Computed properties of Zn2Cd3HgS4Se2 (P1)

Zn2Cd3HgS4Se2 was built from Hg3S2Se (Cc) by making a 1 + 1 superlattice of Hg and Cd (001) planes ({111} on the underlying cubic axes), then replacing 66.7% of the Hg by Zn in an ordered pattern.

Method
Structure relaxed by HSE06 in the program VASP. Relaxed separately: r2SCAN (VASP).

Computing times, on virtual CPUs of a shared Intel Xeon server
Method | k-points | One run
HSE06 (VASP) | 2×2×2 | 6.8 min on 6 CPUs
r2SCAN (VASP) | 4×4×4 | 5.3 min on 8 CPUs
mTASK (VASP) | 4×4×4 | 7.2 min on 4 CPUs
sX-LDA (VASP) | 2×3×2 | 4.7 min on 12 CPUs
One run is the wall time to compute the 12-atom cell from scratch, at fixed geometry with those k-points, plus any analysis of its bands, orbitals and charges, which differs between methods. Semilocal runs correct the energies, forces and stresses of HSE06 (VASP) for a coarse k-mesh, and a single run's time leaves them out.

Spin-orbit coupling is left out of the properties listed below, though the crystal holds Hg. The formation energy's elemental references include the S8 molecule. The HSE06 k-mesh is coarse, which can put its gap about 0.1 eV off.

Structure
data_Zn2Cd3HgS4Se2
_symmetry_space_group_name_H-M 'P1'
_symmetry_Int_Tables_number 1
_cell_length_a 7.109
_cell_length_b 7.129
_cell_length_c 7.149
_cell_angle_alpha 70.67
_cell_angle_beta 80.53
_cell_angle_gamma 60.16
loop_
_atom_site_label
_atom_site_fract_x
_atom_site_fract_y
_atom_site_fract_z
S1 0.5044 0.3487 0.619
S2 0.495 0.8673 0.1258
S3 0.8311 0.1937 0.15
S4 0.1444 0.0576 0.6178
Se1 0.1732 0.5247 0.1472
Se2 0.8532 0.7026 0.619
Cd1 0.1567 0.9224 0.9969
Zn1 0.8318 0.0869 0.4994
Hg1 0.4906 0.7426 0.5055
Cd2 0.5107 0.2334 0.9976
Cd3 0.8288 0.5697 0.0101
Zn2 0.1801 0.3931 0.5115

Stability
At 0 K, the machine-learned potential PET-OMat-S finds no imaginary vibration at the zone centre. Its HSE06 energy of mixing from Cd3Hg3S4Se2 and Zn3Cd3S4Se2 in the P1 structure is −3 meV/atom.

Properties
Band gap (eV): HSE06 gives 1.74, r2SCAN gives 1.14
Formation energy (eV/atom): HSE06 gives −0.701, r2SCAN gives −0.716
Volume per atom (Å³): HSE06 gives 24.71, r2SCAN gives 24.51

In HSE06 the gap is direct; the valence edge is mainly S p and Se p. PBEsol+D3(BJ) in the program VASP disagrees on the band gap, giving 0.60 eV. Local-orbital PBEsol+D3 in the program GPAW disagrees on the band gap, giving 0.62 eV.